Relaxed structures: InAl2P2As

In InAl2P2As, one As atom in 9 was replaced by Si, Se or Te. All runs used one cell of 54 atoms, in which the atoms and the lattice relaxed.

Si substituting for As in InAl2P2As (P3m1), 1 in 9, spin-polarized, relaxed in PBEsol:
{"group": "R3m", "cell": {"a": 12.019, "c": 29.537}, "sites": [["Al", "9b", 0.1096, 0.2192, 0.2267], ["Al", "9b", 0.1105, 0.5552, 0.5595], ["Al", "9b", 0.1111, 0.2221, 0.5595], ["Al", "9b", 0.2219, 0.1109, 0.6647], ["Al", "9b", 0.222, 0.111, 0.3311], ["Al", "9b", 0.2222, 0.4444, 0.6641], ["As", "3a", 0, 0, 0.5315], ["As", "3a", 0, 0, 0.8655], ["As", "18c", 0, 0.3337, 0.865], ["In", "3a", 0, 0, 0.1129], ["In", "3a", 0, 0, 0.4428], ["In", "3a", 0, 0, 0.7769], ["In", "18c", 0.0016, 0.3343, 0.7763], ["P", "9b", 0.11, 0.555, 0.9738], ["P", "9b", 0.1107, 0.5554, 0.6398], ["P", "9b", 0.1109, 0.2219, 0.6398], ["P", "9b", 0.2201, 0.1101, 0.0769], ["P", "9b", 0.2219, 0.111, 0.7445], ["P", "9b", 0.222, 0.444, 0.0776], ["Si", "3a", 0, 0, 0.1985]]}

Se substituting for As in InAl2P2As (P3m1), 1 in 9, relaxed in PBEsol:
{"group": "R3m", "cell": {"a": 12.042, "c": 29.452}, "sites": [["Al", "9b", 0.1046, 0.5523, 0.894], ["Al", "9b", 0.1107, 0.2214, 0.8934], ["Al", "9b", 0.1107, 0.2214, 0.5599], ["Al", "9b", 0.2218, 0.4436, 0.9977], ["Al", "9b", 0.222, 0.111, 0.6641], ["Al", "9b", 0.2221, 0.4442, 0.6642], ["As", "3a", 0, 0, 0.5319], ["As", "3a", 0, 0, 0.8652], ["As", "18c", 0.0004, 0.3328, 0.8653], ["In", "3a", 0, 0, 0.1037], ["In", "3a", 0, 0, 0.4429], ["In", "3a", 0, 0, 0.7762], ["In", "18c", 0.0007, 0.3324, 0.443], ["P", "9b", 0.1107, 0.2213, 0.3072], ["P", "9b", 0.1109, 0.2218, 0.9738], ["P", "9b", 0.111, 0.2221, 0.6402], ["P", "9b", 0.2205, 0.441, 0.7443], ["P", "9b", 0.2219, 0.111, 0.4109], ["P", "9b", 0.2221, 0.1111, 0.7441], ["Se", "3a", 0, 0, 0.1983]]}

Te substituting for As in InAl2P2As (P3m1), 1 in 9, relaxed in PBEsol:
{"group": "R3m", "cell": {"a": 12.083, "c": 29.53}, "sites": [["Al", "9b", 0.0927, 0.5464, 0.8954], ["Al", "9b", 0.1105, 0.2209, 0.5598], ["Al", "9b", 0.1107, 0.2214, 0.8937], ["Al", "9b", 0.221, 0.1105, 0.6649], ["Al", "9b", 0.2213, 0.4426, 0.6636], ["Al", "9b", 0.2216, 0.4432, 0.9977], ["As", "3a", 0, 0, 0.5316], ["As", "3a", 0, 0, 0.8659], ["As", "18c", 0.0029, 0.3347, 0.5319], ["In", "3a", 0, 0, 0.0994], ["In", "3a", 0, 0, 0.4427], ["In", "3a", 0, 0, 0.777], ["In", "18c", 0.0004, 0.3321, 0.4428], ["P", "9b", 0.1105, 0.5552, 0.9748], ["P", "9b", 0.1105, 0.2211, 0.64], ["P", "9b", 0.1109, 0.2218, 0.9739], ["P", "9b", 0.2195, 0.439, 0.7434], ["P", "9b", 0.2214, 0.1107, 0.7447], ["P", "9b", 0.2218, 0.1109, 0.4108], ["Te", "3a", 0, 0, 0.197]]}
